Relaxed structures: Sc2Sb2SeS3Te2

In a sheet of Sc2Sb2SeS3Te2, every Sb atom was replaced by P, As or In. Each began in the structure of Sc2Sb2SeS3Te2, and the atoms and the in-plane lattice relaxed within its symmetry.

A sheet of Sc2P2SeS3Te2, unstable to distortion according to a learned potential, relaxed in PBEsol (doubtful: the result may have an error that comes from the set-up or the analysis):
20
Lattice="-3.9376 -6.6687 0 7.744 0.0757 0 0 0 19.3754" pbc="T T F"
Se 4.195 -4.171 6.51
S -0.229 -4.771 6.707
S 5.401 -1.033 6.707
S 1.858 -1.125 6.84
P 1.317 -5.832 7.774
P -1.972 -5.351 7.84
P 4.027 -2.253 7.84
P 0.458 -1.934 8.088
Te 3.769 -6.562 9.745
Te 1.911 -3.344 9.745
Te 5.735 -3.282 9.695
Te 3.853 0.027 9.776
Sc -0.014 -4.415 11.743
Sc 5.817 -1.025 11.743
Sc 3.977 -4.297 11.792
Sc 1.82 -1.147 11.755
S -1.908 -5.569 12.845
S 3.871 -2.089 12.845
S -0.056 -2.23 12.888
Se 1.976 -5.452 13.011

A sheet of Sc2As2SeS3Te2, unstable to distortion according to a learned potential, relaxed in PBEsol (doubtful: the result may have an error that comes from the set-up or the analysis):
20
Lattice="-3.8382 -6.653 0 7.6808 -0.0025 0 0 0 19.5651" pbc="T T F"
Se 3.986 -4.354 6.538
S -0.016 -4.579 6.736
S 1.853 -1.149 6.75
S 5.629 -1.054 6.736
As 1.714 -5.666 7.928
As -1.893 -5.46 7.913
As 3.927 -2.239 7.913
As 0.203 -2.101 8.024
Te 0.013 -6.648 9.907
Te 1.905 -3.325 9.885
Te 5.73 -3.348 9.853
Te -0.006 -0.016 9.885
Sc -0.004 -4.433 11.89
Sc 3.912 -4.397 11.903
Sc 1.865 -1.142 11.909
Sc 5.761 -1.118 11.89
S -1.907 -5.56 12.995
S -0.03 -2.236 13.022
S 3.833 -2.201 12.995
Se 1.951 -5.529 13.175

A sheet of Sc2In2SeS3Te2, relaxed in PBEsol (doubtful: the result may have an error that comes from the set-up or the analysis):
20
Lattice="-3.9166 -6.7844 0 7.8338 -0.0003 0 0 0 19.8632" pbc="T T F"
Se 3.914 -4.525 6.687
S 0.004 -4.522 6.845
S 5.878 -1.128 6.845
S 1.961 -1.129 6.857
In -1.937 -5.661 8.03
In 1.94 -5.665 8.035
In -0.001 -2.262 8.02
In 3.921 -2.24 8.03
Te 0.021 -6.773 10.12
Te 1.951 -3.397 10.124
Te 5.867 -3.398 10.081
Te 7.826 -0.004 10.124
Sc -0.022 -4.503 12.103
Sc 3.936 -4.512 12.094
Sc 5.881 -1.16 12.103
Sc 1.952 -1.135 12.099
S -1.959 -5.657 13.126
S 0.003 -2.26 13.148
S 3.914 -2.261 13.126
Se 1.956 -5.656 13.333

A sheet of Sc2As2SeS3Te2, held on the lattice of Sc2Sb2SeS3Te2, relaxed in PBEsol (doubtful: the result may have an error that comes from the set-up or the analysis):
20
Lattice="-3.9519 -6.8457 0 7.9045 -0.0004 0 0 0 19.9963" pbc="T T F"
Se 4.23 -4.404 6.624
S -0.079 -4.807 6.841
S 5.679 -1.088 6.841
S 1.941 -1.161 6.914
As 1.589 -5.928 8.004
As -1.952 -5.554 7.995
As 4.094 -2.337 7.995
As 0.355 -2.077 8.186
Te 5.886 -3.448 9.942
Te 0.008 -6.842 10.015
Te 1.944 -3.43 9.986
Te 7.883 -0.025 9.986
Sc 0 -4.562 11.945
Sc 5.93 -1.143 11.945
Sc 4.079 -4.491 11.977
Sc 1.866 -1.205 11.972
S -1.943 -5.739 12.98
S -0.06 -2.317 13.033
S 3.939 -2.237 12.98
Se 2.04 -5.668 13.133
